Computed properties of LaLuCu2O4 (P-3m1)

LaLuCu2O4 was built from LaYCu2O4 (P-3m1) by replacing Y by Lu.

Method
The geometry is from HSE06 (VASP, 520 eV cutoff) under symmetry constraints. Values from r2SCAN (VASP) and the machine-learned potential SevenNet-l3i5 follow a separate relaxation.

Computing times, on virtual CPUs of a shared Intel Xeon server
Method | k-points | One run
HSE06 (VASP) | 4×4×1 | not given
r2SCAN (VASP) | 8×8×2 | not given
SCAN (VASP) | 8×8×2 | not given
DSH (VASP) | 4×4×1 | not given
HSE06+BSE (VASP) | 8×8×2 | not given
SevenNet-l3i5 | n/a | under 1 s on 1 CPU
PBEsol+DMFT (w2dynamics) | 12×12×4 | 9.5 min on 8 CPUs
One run is the wall time to compute the 8-atom cell from scratch, at fixed geometry with those k-points, plus any analysis of its bands, orbitals and charges, which differs between methods. One run of DSH (VASP) leaves out the run for its permittivity. Semilocal runs correct the energies, forces and stresses of HSE06 (VASP) for a coarse k-mesh, and a single run's time leaves them out. The time of a method with +BSE in its name includes its semilocal bands and screening, but not the run whose gap it borrows. DMFT's k-points and times are for primitive cells, which can have fewer atoms, and one run covers its bands and all the iterations of its loop.

The HSE06 k-mesh is coarse, which can put its gap about 0.1 eV off.

Structure
data_LaLuCu2O4
_symmetry_space_group_name_H-M 'P-3m1'
_symmetry_Int_Tables_number 164
_cell_length_a 3.649
_cell_length_b 3.649
_cell_length_c 11.429
_cell_angle_alpha 90
_cell_angle_beta 90
_cell_angle_gamma 120
loop_
_atom_site_label
_atom_site_fract_x
_atom_site_fract_y
_atom_site_fract_z
O1 0.3333 0.6667 0.0986
O2 0.3333 0.6667 0.417
Cu1 0.3333 0.6667 0.2579
Lu1 0 0 0.5
La1 0 0 0

La has 6 O at 2.39 Å; Lu has 6 O at 2.31 Å.

Properties
Band gap (eV): HSE06 gives 3.98, r2SCAN gives 2.88
Formation energy (eV/atom): HSE06 gives −2.458, r2SCAN gives −2.518, SevenNet-l3i5 gives −2.345
Volume per atom (Å³): HSE06 gives 16.48, r2SCAN gives 16.38, SevenNet-l3i5 gives 16.51
Bulk modulus (GPa): HSE06 gives 116, r2SCAN gives 120, SevenNet-l3i5 gives 106
Harmonic-mean electron mass (m_e): r2SCAN gives 0.794
Shear modulus (GPa): HSE06 gives 32, r2SCAN gives 30, SevenNet-l3i5 gives 26

In HSE06 the gap is indirect; the conduction edge is mainly Cu p, Lu d, O p and La d. Dynamical mean-field theory (PBEsol+DMFT in w2dynamics; U = 9.4 eV and J = 0.98 eV on Cu d; a static U of 8 eV on O p; no 4f states) describes the paramagnet at 600 K. Such results depend on U and J, and a gap is typically 0.6 eV off. The paramagnet is an insulator, whose gap is set by a wide band with few states. It has a gap of about 4.4 eV and no large unscreened d moment.

Stability
At 0 K, PBEsol in the program VASP finds no imaginary vibration at the zone centre.